Relaxed structures: Ir2Pt2GeSi3

A uniaxial stress strained Ir2Pt2GeSi3 along [100]. Positive strain is tensile. Indices refer to the conventional cell of the ordered crystal (Pm). The atoms and the rest of the lattice relaxed, so that the only stress is the imposed one.

Ir2Pt2GeSi3 (Pm), relaxed in r2SCAN (VASP):
{"group": "Pm", "cell": {"a": 5.481, "b": 3.583, "c": 6.11, "beta": 90.64}, "sites": [["Ge", "1a", 0.1925, 0, 0.583], ["Ir", "1a", 0.4981, 0, 0.2913], ["Ir", "1b", 0.5086, 0.5, 0.7029], ["Pt", "1a", 0.9931, 0, 0.2009], ["Pt", "1b", 0.0017, 0.5, 0.8087], ["Si", "1a", 0.669, 0, 0.9214], ["Si", "1b", 0.3342, 0.5, 0.0755], ["Si", "1b", 0.8028, 0.5, 0.4162]]}

Ir2Pt2GeSi3 (Pm), relaxed in PBEsol (Quantum ESPRESSO):
{"group": "Pm", "cell": {"a": 5.45, "b": 3.571, "c": 6.071, "beta": 90.55}, "sites": [["Ge", "1a", 0.1907, 0, 0.584], ["Ir", "1a", 0.501, 0, 0.2934], ["Ir", "1b", 0.5062, 0.5, 0.7014], ["Pt", "1a", 0.9967, 0, 0.1983], ["Pt", "1b", 0.9986, 0.5, 0.8106], ["Si", "1a", 0.6692, 0, 0.9202], ["Si", "1b", 0.3336, 0.5, 0.077], ["Si", "1b", 0.804, 0.5, 0.415]]}

Ir2Pt2GeSi3 (Pm), +1% uniaxial strain along [100], relaxed in r2SCAN (VASP):
{"group": "Pm", "cell": {"a": 5.536, "b": 3.574, "c": 6.094, "beta": 90.7}, "sites": [["Ge", "1a", 0.1929, 0, 0.5828], ["Ir", "1a", 0.4974, 0, 0.2914], ["Ir", "1b", 0.5095, 0.5, 0.7023], ["Pt", "1a", 0.9918, 0, 0.201], ["Pt", "1b", 0.0022, 0.5, 0.8093], ["Si", "1a", 0.6688, 0, 0.9217], ["Si", "1b", 0.3345, 0.5, 0.0748], ["Si", "1b", 0.803, 0.5, 0.4167]]}

Ir2Pt2GeSi3 (Pm), +1% uniaxial strain along [100], relaxed in PBEsol (Quantum ESPRESSO):
{"group": "Pm", "cell": {"a": 5.505, "b": 3.561, "c": 6.055, "beta": 90.61}, "sites": [["Ge", "1a", 0.1913, 0, 0.5838], ["Ir", "1a", 0.5005, 0, 0.2935], ["Ir", "1b", 0.5068, 0.5, 0.7008], ["Pt", "1a", 0.9957, 0, 0.1984], ["Pt", "1b", 0.9987, 0.5, 0.811], ["Si", "1a", 0.6693, 0, 0.9205], ["Si", "1b", 0.3335, 0.5, 0.0764], ["Si", "1b", 0.8041, 0.5, 0.4155]]}

Ir2Pt2GeSi3 (Pm), +2% uniaxial strain along [100], relaxed in r2SCAN (VASP):
{"group": "Pm", "cell": {"a": 5.591, "b": 3.565, "c": 6.076, "beta": 90.76}, "sites": [["Ge", "1a", 0.1933, 0, 0.5827], ["Ir", "1a", 0.4966, 0, 0.2915], ["Ir", "1b", 0.5104, 0.5, 0.7015], ["Pt", "1a", 0.9904, 0, 0.201], ["Pt", "1b", 0.0028, 0.5, 0.81], ["Si", "1a", 0.6687, 0, 0.9217], ["Si", "1b", 0.3348, 0.5, 0.0743], ["Si", "1b", 0.8031, 0.5, 0.4171]]}

Ir2Pt2GeSi3 (Pm), +2% uniaxial strain along [100], relaxed in PBEsol (Quantum ESPRESSO):
{"group": "Pm", "cell": {"a": 5.559, "b": 3.548, "c": 6.04, "beta": 90.67}, "sites": [["Ge", "1a", 0.1918, 0, 0.5835], ["Ir", "1a", 0.5, 0, 0.2937], ["Ir", "1b", 0.5075, 0.5, 0.7002], ["Pt", "1a", 0.9947, 0, 0.1984], ["Pt", "1b", 0.9989, 0.5, 0.8116], ["Si", "1a", 0.6693, 0, 0.9208], ["Si", "1b", 0.3335, 0.5, 0.0757], ["Si", "1b", 0.8042, 0.5, 0.4161]]}

Ir2Pt2GeSi3 (Pm), +3% uniaxial strain along [100], relaxed in r2SCAN (VASP):
{"group": "Pm", "cell": {"a": 5.646, "b": 3.552, "c": 6.064, "beta": 90.81}, "sites": [["Ge", "1a", 0.1935, 0, 0.5823], ["Ir", "1a", 0.4959, 0, 0.2916], ["Ir", "1b", 0.5113, 0.5, 0.7007], ["Pt", "1a", 0.9889, 0, 0.2011], ["Pt", "1b", 0.0032, 0.5, 0.811], ["Si", "1a", 0.6686, 0, 0.9221], ["Si", "1b", 0.335, 0.5, 0.0734], ["Si", "1b", 0.8034, 0.5, 0.4179]]}

Ir2Pt2GeSi3 (Pm), +3% uniaxial strain along [100], relaxed in PBEsol (Quantum ESPRESSO):
{"group": "Pm", "cell": {"a": 5.614, "b": 3.528, "c": 6.031, "beta": 90.72}, "sites": [["Ge", "1a", 0.192, 0, 0.5828], ["Ir", "1a", 0.4998, 0, 0.294], ["Ir", "1b", 0.5081, 0.5, 0.6992], ["Pt", "1a", 0.9939, 0, 0.1982], ["Pt", "1b", 0.9988, 0.5, 0.8125], ["Si", "1a", 0.6694, 0, 0.9216], ["Si", "1b", 0.3334, 0.5, 0.0745], ["Si", "1b", 0.8046, 0.5, 0.4172]]}

Ir2Pt2GeSi3 (Pm), +3% uniaxial strain along [100], other dimensions held, relaxed in r2SCAN (VASP):
{"group": "Pm", "cell": {"a": 5.646, "b": 3.583, "c": 6.11, "beta": 90.65}, "sites": [["Ge", "1a", 0.1945, 0, 0.5828], ["Ir", "1a", 0.494, 0, 0.2899], ["Ir", "1b", 0.513, 0.5, 0.7018], ["Pt", "1a", 0.9869, 0, 0.2025], ["Pt", "1b", 0.0054, 0.5, 0.8107], ["Si", "1a", 0.6692, 0, 0.9215], ["Si", "1b", 0.3351, 0.5, 0.0738], ["Si", "1b", 0.8018, 0.5, 0.4169]]}

Ir2Pt2GeSi3 (Pm), +3% uniaxial strain along [100], other dimensions held, relaxed in PBEsol (Quantum ESPRESSO):
{"group": "Pm", "cell": {"a": 5.614, "b": 3.572, "c": 6.071, "beta": 90.56}, "sites": [["Ge", "1a", 0.1932, 0, 0.5839], ["Ir", "1a", 0.4976, 0, 0.2922], ["Ir", "1b", 0.5099, 0.5, 0.7005], ["Pt", "1a", 0.9917, 0, 0.1997], ["Pt", "1b", 0.0012, 0.5, 0.8121], ["Si", "1a", 0.6699, 0, 0.9205], ["Si", "1b", 0.3336, 0.5, 0.0754], ["Si", "1b", 0.8028, 0.5, 0.4156]]}
